Relaxed structures: Sc5SiSe4

The outermost plane of Se on both faces of a (100) film of Sc5SiSe4 was replaced by S or Te. The film has 20 atoms in its cell. They relaxed, at the in-plane lattice that an earlier step gave it.

A (100) film of Sc5SiSe4, about 9 Å thick ({310} on the underlying cubic axes), relaxed in PBEsol:
20
Lattice="8.5515 0 0 0 5.3889 0 0 0 20.8889" pbc="T T F"
Se 7.797 0 6.47
Sc 7.87 2.694 6.903
Se 1.785 2.694 7.435
Sc 1.731 0 7.634
Si 4.289 0 8.127
Sc 4.232 2.694 8.417
Sc 6.723 0 9.038
Se 6.834 2.694 9.249
Se 0.817 0 10.025
Sc 0.826 2.694 10.112
Sc 3.45 0 10.777
Se 3.459 2.694 10.864
Se 5.993 0 11.64
Sc 6.104 2.694 11.851
Sc 0.043 0 12.472
Si 8.538 2.694 12.762
Sc 2.544 2.694 13.255
Se 2.491 0 13.454
Sc 4.957 0 13.986
Se 5.03 2.694 14.419

A (100) film of Sc5SiSe4, about 9 Å thick ({310} on the underlying cubic axes), relaxed in r2SCAN:
20
Lattice="8.5515 0 0 0 5.3889 0 0 0 20.8889" pbc="T T F"
Se 7.773 0 6.391
Sc 7.824 2.694 6.835
Se 1.747 2.694 7.387
Sc 1.723 0 7.585
Si 4.271 0 8.082
Sc 4.211 2.694 8.384
Sc 6.686 0 8.998
Se 6.828 2.694 9.228
Se 0.814 0 10.011
Sc 0.813 2.694 10.134
Sc 3.463 0 10.755
Se 3.462 2.694 10.878
Se 5.999 0 11.661
Sc 6.141 2.694 11.891
Sc 0.065 0 12.505
Si 0.005 2.694 12.807
Sc 2.553 2.694 13.304
Se 2.529 0 13.502
Sc 5.003 0 14.054
Se 5.054 2.694 14.498

A (100) film of Sc5SiSe4, about 9 Å thick ({310} on the underlying cubic axes), with S for the outermost Se, relaxed in PBEsol:
20
Lattice="8.5515 0 0 0 5.3889 0 0 0 20.95" pbc="T T F"
S 7.856 0 6.66
Sc 7.861 2.694 6.962
Se 1.776 2.694 7.461
Sc 1.697 0 7.674
Si 4.282 0 8.134
Sc 4.233 2.694 8.432
Sc 6.735 0 9.012
Se 6.823 2.694 9.305
Se 0.816 0 10.074
Sc 0.821 2.694 10.149
Sc 3.455 0 10.801
Se 3.46 2.694 10.876
Se 6.004 0 11.645
Sc 6.092 2.694 11.938
Sc 0.042 0 12.518
Si 8.546 2.694 12.816
Sc 2.579 2.694 13.276
Se 2.5 0 13.489
Sc 4.966 0 13.988
S 4.971 2.694 14.29

A (100) film of Sc5SiSe4, about 9 Å thick ({310} on the underlying cubic axes), with S for the outermost Se, relaxed in r2SCAN:
20
Lattice="8.5515 0 0 0 5.3889 0 0 0 20.95" pbc="T T F"
S 7.827 0 6.591
Sc 7.809 2.694 6.892
Se 1.735 2.694 7.412
Sc 1.689 0 7.626
Si 4.264 0 8.086
Sc 4.213 2.694 8.396
Sc 6.699 0 8.971
Se 6.817 2.694 9.285
Se 0.815 0 10.063
Sc 0.804 2.694 10.173
Sc 3.472 0 10.777
Se 3.461 2.694 10.887
Se 6.01 0 11.665
Sc 6.128 2.694 11.979
Sc 0.063 0 12.554
Si 0.012 2.694 12.864
Sc 2.587 2.694 13.324
Se 2.541 0 13.538
Sc 5.019 0 14.057
S 5 2.694 14.359

A (100) film of Sc5SiSe4, about 9 Å thick ({310} on the underlying cubic axes), with Te for the outermost Se, relaxed in PBEsol:
20
Lattice="8.5515 0 0 0 5.3889 0 0 0 20.95" pbc="T T F"
Te 7.692 0 6.2
Sc 7.883 2.694 6.927
Se 1.798 2.694 7.484
Sc 1.755 0 7.64
Si 4.289 0 8.176
Sc 4.235 2.694 8.464
Sc 6.717 0 9.104
Se 6.843 2.694 9.271
Se 0.816 0 10.031
Sc 0.829 2.694 10.145
Sc 3.447 0 10.805
Se 3.46 2.694 10.919
Se 5.984 0 11.679
Sc 6.11 2.694 11.846
Sc 0.04 0 12.486
Si 8.538 2.694 12.774
Sc 2.521 2.694 13.31
Se 2.477 0 13.466
Sc 4.944 0 14.022
Te 5.136 2.694 14.75

A (100) film of Sc5SiSe4, about 9 Å thick ({310} on the underlying cubic axes), with Te for the outermost Se, relaxed in r2SCAN:
20
Lattice="8.5515 0 0 0 5.3889 0 0 0 20.95" pbc="T T F"
Te 7.68 0 6.091
Sc 7.842 2.694 6.859
Se 1.763 2.694 7.443
Sc 1.747 0 7.586
Si 4.271 0 8.137
Sc 4.213 2.694 8.435
Sc 6.683 0 9.066
Se 6.839 2.694 9.248
Se 0.813 0 10.015
Sc 0.817 2.694 10.169
Sc 3.458 0 10.781
Se 3.463 2.694 10.935
Se 5.989 0 11.702
Sc 6.144 2.694 11.884
Sc 0.063 0 12.515
Si 0.005 2.694 12.813
Sc 2.529 2.694 13.364
Se 2.513 0 13.507
Sc 4.985 0 14.091
Te 5.147 2.694 14.859
